Relaxed structures: SiGeO4

In SiGeO4, one Ge atom in 4 was replaced by V or Ga. All runs used one cell of 24 atoms, in which the atoms and the lattice relaxed.

V substituting for Ge in SiGeO4 (Pnc2), 1 in 4, spin-polarized, relaxed in PBE (VASP):
24
Lattice="-4.7216 4.2683 0 4.7086 4.2539 0 0.0065 -4.2611 -5.2305" pbc="T T T"
O 1.613 -1.03 -4.622
O -1.601 1.023 -4.638
O 3.103 1.023 -4.622
O 1.595 3.238 -4.638
Ge -0.007 -0.016 -4.394
Ge 0 4.277 -4.394
Si -2.362 2.141 -3.413
Si 2.355 2.12 -3.413
O -0.87 -1.193 -3.229
O -3.846 1.2 -3.229
O 0.852 1.183 -3.239
O -0.858 3.078 -3.239
O -1.611 1.121 -2.02
O 1.605 3.14 -2.02
O -3.084 3.154 -2.007
O -1.644 5.375 -2.007
Ge -0.003 2.131 -1.788
V -0.01 6.392 -1.756
Si -2.364 4.265 -0.803
Si 2.351 4.257 -0.79
O 0.857 0.941 -0.615
O -0.864 3.32 -0.615
O 3.83 3.353 -0.637
O 0.872 5.162 -0.637

Ga substituting for Ge in SiGeO4 (Pnc2), 1 in 4, spin-polarized, relaxed in PBE (VASP):
24
Lattice="-4.7332 4.2451 0 4.7277 4.2392 0 0.0027 -4.2422 -5.2693" pbc="T T T"
O -1.613 1.019 -4.686
O 1.61 3.223 -4.686
O 1.618 -1.033 -4.64
O 3.112 1.031 -4.64
Ge -0.004 -0.01 -4.441
Ge 0.001 4.252 -4.441
Si -2.38 2.115 -3.444
Si 2.377 2.127 -3.444
O -0.881 -1.157 -3.278
O -3.849 1.16 -3.278
O 0.853 1.187 -3.258
O -0.856 3.055 -3.258
O -1.628 1.112 -2.025
O 3.056 1.103 -2.041
O -3.059 3.139 -2.041
O 1.626 3.13 -2.025
Ge -0.001 2.121 -1.81
Ga -0.004 6.363 -1.753
Si -2.368 4.244 -0.833
Si 2.363 4.241 -0.763
O 0.86 0.934 -0.639
O -0.863 3.308 -0.639
O 3.832 3.352 -0.585
O 0.893 5.13 -0.585
